Relaxed structures: Zn8S6SeTe

In Zn8S6SeTe, a fraction x of the Zn atoms was replaced by Mg. Every composition used one cell of 16 atoms with 8 of these sites, and the atoms and the lattice relaxed.

Zn8S6SeTe (Cm), relaxed in SCAN (GPAW):
{"group": "Cm", "cell": {"a": 26.297, "b": 3.884, "c": 6.716, "beta": 104.76}, "sites": [["S", "2a", 0.0324, 0, 0.3668], ["S", "2a", 0.157, 0.5, 0.6543], ["S", "2a", 0.1592, 0, 0.1628], ["S", "2a", 0.2791, 0, 0.944], ["S", "2a", 0.4019, 0.5, 0.9079], ["S", "2a", 0.4065, 0, 0.3979], ["Se", "2a", 0.2837, 0.5, 0.4504], ["Te", "2a", 0.0311, 0.5, 0.8658], ["Zn", "2a", 0.1259, 0, 0.4584], ["Zn", "2a", 0.1323, 0.5, 0.9676], ["Zn", "2a", 0.2489, 0.5, 0.7535], ["Zn", "2a", 0.2502, 0, 0.2441], ["Zn", "2a", 0.371, 0, 0.0377], ["Zn", "2a", 0.3798, 0.5, 0.5442], ["Zn", "2a", 0.4927, 0.5, 0.0196], ["Zn", "2a", 0.4981, 0, 0.4748]]}

Zn8S6SeTe (Cm), relaxed in PBE (CP2K):
{"group": "Cm", "cell": {"a": 26.718, "b": 3.948, "c": 6.829, "beta": 104.79}, "sites": [["S", "2a", 0.0323, 0, 0.3672], ["S", "2a", 0.157, 0.5, 0.6537], ["S", "2a", 0.1593, 0, 0.1625], ["S", "2a", 0.2789, 0, 0.9439], ["S", "2a", 0.4018, 0.5, 0.9085], ["S", "2a", 0.4064, 0, 0.3978], ["Se", "2a", 0.2838, 0.5, 0.4507], ["Te", "2a", 0.0312, 0.5, 0.8656], ["Zn", "2a", 0.126, 0, 0.4581], ["Zn", "2a", 0.1328, 0.5, 0.9676], ["Zn", "2a", 0.2489, 0.5, 0.7539], ["Zn", "2a", 0.2502, 0, 0.2436], ["Zn", "2a", 0.3709, 0, 0.0377], ["Zn", "2a", 0.3801, 0.5, 0.545], ["Zn", "2a", 0.4925, 0.5, 0.0212], ["Zn", "2a", 0.4979, 0, 0.4731]]}

Mg2Zn6S6SeTe (Cm), relaxed in PBE (SIESTA):
{"group": "Cm", "cell": {"a": 27.176, "b": 3.998, "c": 6.956, "beta": 104.34}, "sites": [["Mg", "2a", 0.0085, 0, 0.9704], ["Mg", "2a", 0.2503, 0.5, 0.7568], ["S", "2a", 0.0931, 0.5, 0.61], ["S", "2a", 0.1011, 0, 0.0995], ["S", "2a", 0.2212, 0.5, 0.0645], ["S", "2a", 0.3418, 0, 0.3424], ["S", "2a", 0.3433, 0.5, 0.8362], ["S", "2a", 0.4658, 0.5, 0.6204], ["Se", "2a", 0.2139, 0, 0.5429], ["Te", "2a", 0.4677, 0, 0.1387], ["Zn", "2a", 0.0019, 0.5, 0.5233], ["Zn", "2a", 0.1189, 0, 0.4596], ["Zn", "2a", 0.1308, 0.5, 0.9697], ["Zn", "2a", 0.2506, 0, 0.249], ["Zn", "2a", 0.3676, 0, 0.0323], ["Zn", "2a", 0.3735, 0.5, 0.5343]]}

Mg5Zn3S6SeTe (Cm), relaxed in SCAN (GPAW):
{"group": "Cm", "cell": {"a": 27.068, "b": 4.007, "c": 6.98, "beta": 104.69}, "sites": [["Mg", "2a", 0.1263, 0, 0.4594], ["Mg", "2a", 0.134, 0.5, 0.9668], ["Mg", "2a", 0.2526, 0.5, 0.7582], ["Mg", "2a", 0.3803, 0.5, 0.537], ["Mg", "2a", 0.4886, 0.5, 0.0257], ["S", "2a", 0.0309, 0, 0.3734], ["S", "2a", 0.1589, 0.5, 0.6546], ["S", "2a", 0.1616, 0, 0.1651], ["S", "2a", 0.281, 0, 0.9587], ["S", "2a", 0.3963, 0.5, 0.907], ["S", "2a", 0.4086, 0, 0.3857], ["Se", "2a", 0.2825, 0.5, 0.4376], ["Te", "2a", 0.0291, 0.5, 0.8573], ["Zn", "2a", 0.2506, 0, 0.2449], ["Zn", "2a", 0.3701, 0, 0.0413], ["Zn", "2a", 0.4985, 0, 0.4773]]}

Mg5Zn3S6SeTe (Cm), relaxed in PBE (SIESTA):
{"group": "Cm", "cell": {"a": 27.48, "b": 4.087, "c": 7.097, "beta": 104.69}, "sites": [["Mg", "2a", 0.0106, 0, 0.9743], ["Mg", "2a", 0.1191, 0, 0.4611], ["Mg", "2a", 0.2479, 0, 0.243], ["Mg", "2a", 0.3657, 0, 0.0324], ["Mg", "2a", 0.3739, 0.5, 0.5403], ["S", "2a", 0.092, 0.5, 0.613], ["S", "2a", 0.1031, 0, 0.0927], ["S", "2a", 0.2195, 0.5, 0.0448], ["S", "2a", 0.3388, 0.5, 0.8349], ["S", "2a", 0.3416, 0, 0.346], ["S", "2a", 0.4691, 0.5, 0.6266], ["Se", "2a", 0.2169, 0, 0.5605], ["Te", "2a", 0.4705, 0, 0.1406], ["Zn", "2a", 0.0019, 0.5, 0.5241], ["Zn", "2a", 0.1299, 0.5, 0.9598], ["Zn", "2a", 0.2493, 0.5, 0.7559]]}

Mg7ZnS6SeTe (Cm), relaxed in PBE (SIESTA):
{"group": "Cm", "cell": {"a": 27.77, "b": 4.142, "c": 7.169, "beta": 104.94}, "sites": [["Mg", "2a", 0.1272, 0, 0.7953], ["Mg", "2a", 0.1328, 0.5, 0.299], ["Mg", "2a", 0.2516, 0, 0.2594], ["Mg", "2a", 0.2517, 0.5, 0.7463], ["Mg", "2a", 0.3802, 0.5, 0.2173], ["Mg", "2a", 0.4902, 0.5, 0.9555], ["Mg", "2a", 0.498, 0, 0.5261], ["S", "2a", 0.033, 0, 0.6966], ["S", "2a", 0.1581, 0.5, 0.661], ["S", "2a", 0.1594, 0, 0.1576], ["S", "2a", 0.2813, 0, 0.6162], ["S", "2a", 0.398, 0.5, 0.8838], ["S", "2a", 0.4051, 0, 0.4231], ["Se", "2a", 0.2839, 0.5, 0.1179], ["Te", "2a", 0.0291, 0.5, 0.1933], ["Zn", "2a", 0.3704, 0, 0.7017]]}

Mg8S6SeTe (Cm), relaxed in SCAN (GPAW):
{"group": "Cm", "cell": {"a": 27.567, "b": 4.102, "c": 7.092, "beta": 104.87}, "sites": [["Mg", "2a", 0.0016, 0.5, 0.526], ["Mg", "2a", 0.0081, 0, 0.9762], ["Mg", "2a", 0.1199, 0, 0.4548], ["Mg", "2a", 0.1298, 0.5, 0.9623], ["Mg", "2a", 0.2491, 0.5, 0.7555], ["Mg", "2a", 0.2504, 0, 0.2481], ["Mg", "2a", 0.366, 0, 0.0324], ["Mg", "2a", 0.3739, 0.5, 0.5422], ["S", "2a", 0.094, 0.5, 0.6032], ["S", "2a", 0.0995, 0, 0.0919], ["S", "2a", 0.2218, 0.5, 0.0579], ["S", "2a", 0.3406, 0.5, 0.8375], ["S", "2a", 0.3429, 0, 0.348], ["S", "2a", 0.4676, 0.5, 0.6307], ["Se", "2a", 0.2161, 0, 0.551], ["Te", "2a", 0.4688, 0, 0.1323]]}

Mg8S6SeTe (Cm), relaxed in PBE (SIESTA):
{"group": "Cm", "cell": {"a": 27.941, "b": 4.168, "c": 7.195, "beta": 104.91}, "sites": [["Mg", "2a", 0.1261, 0, 0.4585], ["Mg", "2a", 0.1338, 0.5, 0.9681], ["Mg", "2a", 0.2496, 0.5, 0.7516], ["Mg", "2a", 0.2511, 0, 0.2442], ["Mg", "2a", 0.3703, 0, 0.0362], ["Mg", "2a", 0.3806, 0.5, 0.5444], ["Mg", "2a", 0.492, 0.5, 0.0249], ["Mg", "2a", 0.4983, 0, 0.4747], ["S", "2a", 0.0323, 0, 0.3708], ["S", "2a", 0.1569, 0.5, 0.6524], ["S", "2a", 0.1594, 0, 0.163], ["S", "2a", 0.2782, 0, 0.9414], ["S", "2a", 0.4004, 0.5, 0.9071], ["S", "2a", 0.4059, 0, 0.3955], ["Se", "2a", 0.2842, 0.5, 0.4489], ["Te", "2a", 0.0309, 0.5, 0.8684]]}
